Relaxed structures: Ti2Au2C

Films of Ti2Au2C were cut with (11-20) or (10-11) faces. Each has the bulk's composition, and bare surfaces. Indices refer to the conventional cell of the ordered crystal (R-3m). The in-plane lattice was held at the bulk's, and all atoms relaxed.

The (11-20) surface of Ti2Au2C (R-3m), 10.6 Å film, relaxed in r2SCAN:
35
Lattice="9.1388 -0.0155 0 -1.0268 5.2286 0 0 0 22.1145" pbc="T T F"
Ti 7.76 0.833 6.522
C -0.513 2.614 6.486
Ti 0.352 4.38 6.522
Au 5.315 2.005 6.658
Au 2.797 3.208 6.658
C 0 0 7.836
Au 3.225 0.581 7.936
Au 4.887 4.632 7.936
Ti 0.802 1.974 7.967
Ti 7.31 3.239 7.967
Ti 7.871 0.637 9.463
C -0.513 2.614 9.523
Ti 0.241 4.576 9.463
Au 5.362 1.959 9.618
Au 2.75 3.254 9.618
C 0 0 11.057
Au 3.197 0.612 11.057
Ti 0.764 1.943 11.057
Ti 7.348 3.271 11.057
Au 4.915 4.601 11.057
Au 5.362 1.959 12.497
Au 2.75 3.254 12.497
C -0.513 2.614 12.592
Ti 7.871 0.637 12.652
Ti 0.241 4.576 12.652
Ti 0.802 1.974 14.147
Ti 7.31 3.239 14.147
Au 3.225 0.581 14.179
Au 4.887 4.632 14.179
C 0 0 14.278
Au 5.315 2.005 15.456
Au 2.797 3.208 15.456
Ti 7.76 0.833 15.593
C -0.513 2.614 15.628
Ti 0.352 4.38 15.593

The (11-20) surface of Ti2Au2C (R-3m), 10.6 Å film, relaxed in PBEsol:
35
Lattice="9.1024 -0.0001 0 -1.014 5.1635 0 0 0 22.1145" pbc="T T F"
C -0.507 2.582 6.508
Ti 7.74 0.812 6.554
Ti 0.348 4.351 6.554
Au 5.291 1.982 6.759
Au 2.797 3.182 6.759
C 0 0 7.883
Au 3.215 0.578 8.005
Ti 0.794 1.947 7.994
Ti 7.294 3.216 7.994
Au 4.873 4.586 8.005
Ti 7.842 0.641 9.486
C -0.507 2.582 9.53
Ti 0.246 4.523 9.486
Au 5.338 1.941 9.642
Au 2.75 3.223 9.642
C 0 0 11.057
Au 3.194 0.616 11.057
Ti 0.763 1.93 11.057
Ti 7.326 3.233 11.057
Au 4.895 4.547 11.057
Au 5.338 1.941 12.472
Au 2.75 3.223 12.472
Ti 7.842 0.641 12.628
C -0.507 2.582 12.585
Ti 0.246 4.523 12.628
Au 3.215 0.578 14.109
Ti 0.794 1.947 14.121
Ti 7.294 3.216 14.121
Au 4.873 4.586 14.109
C 0 0 14.232
Au 5.291 1.982 15.356
Au 2.797 3.182 15.356
Ti 7.74 0.812 15.561
C -0.507 2.582 15.607
Ti 0.348 4.351 15.561

The (10-11) surface of Ti2Au2C (R-3m), 10.5 Å film, relaxed in r2SCAN:
20
Lattice="9.1388 -0.0133 0 -0.5134 3.0333 0 0 0 22.8233" pbc="T T F"
Ti 1.505 0.255 6.669
Au 3.384 2.133 7.222
C 0.068 1.572 7.305
Au 5.922 1.002 7.931
Ti 7.927 2.902 8.305
Ti 1.357 1.79 9.079
Au 3.764 0.637 9.915
C 0.533 0.09 10.069
Au 5.933 2.564 10.408
Ti 8.39 1.42 11.027
Ti 1.764 0.299 11.797
Au 3.708 2.188 12.415
C 0.483 1.642 12.755
Au 6.39 1.082 12.909
Ti 8.284 2.962 13.744
Ti 1.714 1.85 14.518
Au 4.233 0.716 14.892
C 0.948 0.16 15.518
Au 6.257 2.619 15.602
Ti 8.649 1.464 16.154

The (10-11) surface of Ti2Au2C (R-3m), 10.5 Å film, relaxed in PBEsol:
20
Lattice="9.1024 0 0 -0.507 2.9955 0 0 0 22.8233" pbc="T T F"
Ti 1.548 0.262 6.699
C 0.11 1.559 7.331
Au 3.413 2.118 7.347
Au 5.93 1.004 8.014
Ti 7.935 2.884 8.325
Ti 1.367 1.772 9.109
Au 3.773 0.639 9.952
C 0.546 0.092 10.075
Au 5.915 2.542 10.436
Ti 8.367 1.416 11.028
Ti 1.75 0.296 11.795
Au 3.694 2.166 12.387
C 0.468 1.62 12.749
Au 6.343 1.074 12.872
Ti 8.243 2.936 13.715
Ti 1.675 1.824 14.498
Au 4.186 0.708 14.809
C 0.904 0.153 15.493
Au 6.196 2.589 15.476
Ti 8.568 1.45 16.125
